Computed properties of PdGaSn (F-43m)

This crystal was modelled from PdAl2 (Fm-3m) by replacing 50% of the Al by Sn in an ordered pattern, then replacing Al by Ga.

Method
We optimised the atoms and lattice with plane-wave r2SCAN in our DFT code, keeping the symmetry. We then ran RPA@r2SCAN (VASP) on the result. For comparison we relaxed it with the hybrid HSE06 (our DFT code) and PBEsol (our DFT code).

Computing times, on virtual CPUs of a shared Intel Xeon server
Method | k-points | One run
r2SCAN (our DFT code) | 11×11×11 | 37 s on 1 CPU
r2SCAN (VASP) | 11×11×11 | not given
PBEsol (our DFT code) | 11×11×11 | 36 s on 1 CPU
MS-B86bl (VASP) | 11×11×11 | not given
r2SCAN+D3(BJ)-ATM (our DFT code) | 11×11×11 | 40 s on 1 CPU
HSE03 (our DFT code) | 9×9×9 | 60 s on 4 CPUs
HSE06 (our DFT code) | 9×9×9 | 59 s on 4 CPUs
RPA@r2SCAN (VASP) | n/a | not given
One run is the wall time to compute the 3-atom cell from scratch, at fixed geometry with those k-points, plus any analysis of its bands, orbitals and charges, which differs between methods. The RPA's time for a cell covers about twenty starts of its program, on the primitive cell and several k-meshes, which count as one run.

The RPA's numerical error is about 5 meV per atom in a crystal with a clear gap and 15 in one without, or at times three times that, so it doesn't resolve smaller differences. HSE06 tends to make a metal's bands too wide and its moments too large, so a GGA is often nearer to measurement. The density of states is a broadened average over interpolated bands, and can be 20% or more from the value at the Fermi level itself.

Structure
data_PdGaSn
_symmetry_space_group_name_H-M 'F-43m'
_symmetry_Int_Tables_number 216
_cell_length_a 6.208
_cell_length_b 6.208
_cell_length_c 6.208
_cell_angle_alpha 90
_cell_angle_beta 90
_cell_angle_gamma 90
loop_
_atom_site_label
_atom_site_fract_x
_atom_site_fract_y
_atom_site_fract_z
Sn1 0.25 0.25 0.75
Ga1 0.25 0.25 0.25
Pd1 0 0 0

Stability
At 0 K, r2SCAN finds no imaginary vibration at the zone centre.

Properties
Property | r2SCAN | HSE06 | PBEsol | RPA@r2SCAN
Formation energy (eV/atom) | −0.393 | −0.501 | −0.442 | −0.425
Volume per atom (Å³) | 19.94 | 20.00 | 19.68 | n/a
Bulk modulus (GPa) | n/a | 91 | 98 | n/a
Density of states at E_F (states/eV per atom) | 0.33 | 0.29 | 0.35 | n/a
Shear modulus (GPa) | n/a | 24 | 24 | n/a
Debye temperature from elasticity (K) | n/a | 214 | 211 | n/a
Highest phonon at Γ (cm⁻¹) | 164 | 163 | 167 | n/a

It has no band gap in r2SCAN. It has none in HSE03 or HSE06 either.